Pt4S3Se3Te2 (P3m1)

Pt4S3Se3Te2 was built from Mo4S3Se3Te2 (P3m1; itself made from MoSe2 by substitution) by replacing Mo by Pt.

The geometry is from PBE+D3(BJ) (GPAW, 550 eV cutoff) under symmetry constraints.

Computing times, on virtual CPUs of a shared server
Method | k-points | One run
PBE+D3(BJ) (GPAW) | 12×12×2 | 2.9 min on 8 CPUs
One run is the wall time to compute the 12-atom cell from scratch, at fixed geometry with those k-points, plus any analysis of its bands, orbitals and charges, which differs between methods.

The cell's proportions changed by 27% as it relaxed. A machine-learned potential finds that this structure, once disturbed, distorts and gains at least 173 meV per atom. The density of states is a broadened average over interpolated bands, and can be 20% or more from the value at the Fermi level itself. The formation energy's elemental references include the S8 molecule.

The crystal is trigonal (P3m1). Its primitive cell in POSCAR format:
Pt4S3Se3Te2
1.0
-1.7921 3.1041 0
3.5843 0 0
0 0 -21.8691
S Se Pt Te
3 3 4 2
Direct
0.3333 0.6667 0.3128
0.6667 0.3333 0.1987
0.3333 0.6667 0.4355
0.6667 0.3333 0.5424
0.3333 0.6667 0.803
0.6667 0.3333 0.068
0.3333 0.6667 0.6127
0.6667 0.3333 0.8744
0.3333 0.6667 0.1382
0.6667 0.3333 0.3717
0.6667 0.3333 0.6904
0.3333 0.6667 0.9523

In PBE+D3(BJ) it is unstable against its elements.

Property | PBE+D3(BJ)
Formation energy (eV/atom) | 0.032
Volume per atom (Å³) | 20.28
Density of states within 0.4 eV of E_F (states/eV per atom) | 0.58

It has no band gap in PBE+D3(BJ).